Relaxed structures: VSe

A uniaxial stress strained VSe along [010]. Positive strain is tensile. The atoms and the rest of the lattice relaxed, so that the only stress is the imposed one.

VSe (Cmcm), spin-polarized, relaxed in PBEsol (GPAW):
{"group": "Cmcm", "cell": {"a": 3.786, "b": 5.969, "c": 5.947}, "sites": [["Se", "4c", 0, 0.3483, 0.25], ["V", "4a", 0, 0, 0]]}

VSe (Cmcm), -1.5% uniaxial strain along [010], spin-polarized, relaxed in PBEsol (GPAW):
{"group": "Cmcm", "cell": {"a": 3.787, "b": 5.879, "c": 5.993}, "sites": [["Se", "4c", 0, 0.3507, 0.25], ["V", "4a", 0, 0, 0]]}

VSe (Cmcm), +1.5% uniaxial strain along [010], spin-polarized, relaxed in PBEsol (GPAW):
{"group": "Cmcm", "cell": {"a": 3.786, "b": 6.058, "c": 5.897}, "sites": [["Se", "4c", 0, 0.3461, 0.25], ["V", "4a", 0, 0, 0]]}

VSe (Cmcm), +3% uniaxial strain along [010], spin-polarized, relaxed in PBEsol (GPAW):
{"group": "Cmcm", "cell": {"a": 3.787, "b": 6.148, "c": 5.844}, "sites": [["Se", "4c", 0, 0.3439, 0.25], ["V", "4a", 0, 0, 0]]}

VSe (Cmcm), +3% uniaxial strain along [010], other dimensions held, spin-polarized, relaxed in PBEsol (GPAW):
{"group": "Cmcm", "cell": {"a": 3.785, "b": 6.148, "c": 5.948}, "sites": [["Se", "4c", 0, 0.3438, 0.25], ["V", "4a", 0, 0, 0]]}
